Relaxed structures: MnGaGe

In MnGaGe, one Mn atom in 8 was replaced by Fe, Co or Re. All runs used one cell of 24 atoms, in which the atoms and the lattice relaxed.

Fe substituting for Mn in MnGaGe (P4/nmm), 1 in 8, spin-polarized, relaxed in r2SCAN:
{"group": "I-4m2", "cell": {"a": 8.027, "c": 11.784}, "sites": [["Fe", "2a", 0, 0, 0], ["Ga", "8i", 0, 0.2473, 0.8502], ["Ga", "8i", 0, 0.2499, 0.3525], ["Ge", "8i", 0, 0.2485, 0.1419], ["Ge", "8i", 0, 0.2505, 0.6395], ["Mn", "2b", 0, 0, 0.5], ["Mn", "4f", 0, 0.5, 0.5004], ["Mn", "8g", 0.2446, 0.2446, 0]]}

Fe substituting for Mn in MnGaGe (P4/nmm), 1 in 8, spin-polarized, relaxed in PBEsol:
{"group": "I-4m2", "cell": {"a": 7.784, "c": 11.397}, "sites": [["Fe", "2a", 0, 0, 0], ["Ga", "8i", 0, 0.2476, 0.8583], ["Ga", "8i", 0, 0.2507, 0.3505], ["Ge", "8i", 0, 0.2479, 0.1326], ["Ge", "8i", 0, 0.25, 0.6407], ["Mn", "2b", 0, 0, 0.5], ["Mn", "4f", 0, 0.5, 0.5005], ["Mn", "8g", 0.2438, 0.2438, 0.5]]}

Co substituting for Mn in MnGaGe (P4/nmm), 1 in 8, spin-polarized, relaxed in r2SCAN:
{"group": "I-4m2", "cell": {"a": 8.078, "c": 11.661}, "sites": [["Co", "2a", 0, 0, 0], ["Ga", "8i", 0, 0.2451, 0.8544], ["Ga", "8i", 0, 0.2477, 0.3503], ["Ge", "8i", 0, 0.246, 0.1372], ["Ge", "8i", 0, 0.2487, 0.6415], ["Mn", "2b", 0, 0, 0.5], ["Mn", "4f", 0, 0.5, 0.5011], ["Mn", "8g", 0.2498, 0.2498, 0]]}

Co substituting for Mn in MnGaGe (P4/nmm), 1 in 8, spin-polarized, relaxed in PBEsol (doubtful):
{"group": "I-4m2", "cell": {"a": 7.779, "c": 11.38}, "sites": [["Co", "2a", 0, 0, 0], ["Ga", "8i", 0, 0.2476, 0.8572], ["Ga", "8i", 0, 0.2504, 0.352], ["Ge", "8i", 0, 0.2487, 0.1341], ["Ge", "8i", 0, 0.2498, 0.6391], ["Mn", "2b", 0, 0, 0.5], ["Mn", "4f", 0, 0.5, 0.5004], ["Mn", "8g", 0.2469, 0.2469, 0.5]]}

Re substituting for Mn in MnGaGe (P4/nmm), 1 in 8, spin-polarized, relaxed in r2SCAN:
{"group": "I-4m2", "cell": {"a": 7.921, "c": 11.819}, "sites": [["Ga", "8i", 0, 0.2464, 0.3505], ["Ga", "8i", 0, 0.2533, 0.8517], ["Ge", "8i", 0, 0.2495, 0.6427], ["Ge", "8i", 0, 0.2519, 0.1406], ["Mn", "2b", 0, 0, 0.5], ["Mn", "4f", 0, 0.5, 0.0003], ["Mn", "8g", 0.2452, 0.2452, 0.5], ["Re", "2a", 0, 0, 0]]}

Re substituting for Mn in MnGaGe (P4/nmm), 1 in 8, spin-polarized, relaxed in PBEsol:
{"group": "I-4m2", "cell": {"a": 7.848, "c": 11.493}, "sites": [["Ga", "8i", 0, 0.249, 0.352], ["Ga", "8i", 0, 0.2558, 0.855], ["Ge", "8i", 0, 0.2502, 0.6397], ["Ge", "8i", 0, 0.2557, 0.1363], ["Mn", "2b", 0, 0, 0.5], ["Mn", "4f", 0, 0.5, 0.5], ["Mn", "8g", 0.2432, 0.2432, 0.5], ["Re", "2a", 0, 0, 0]]}
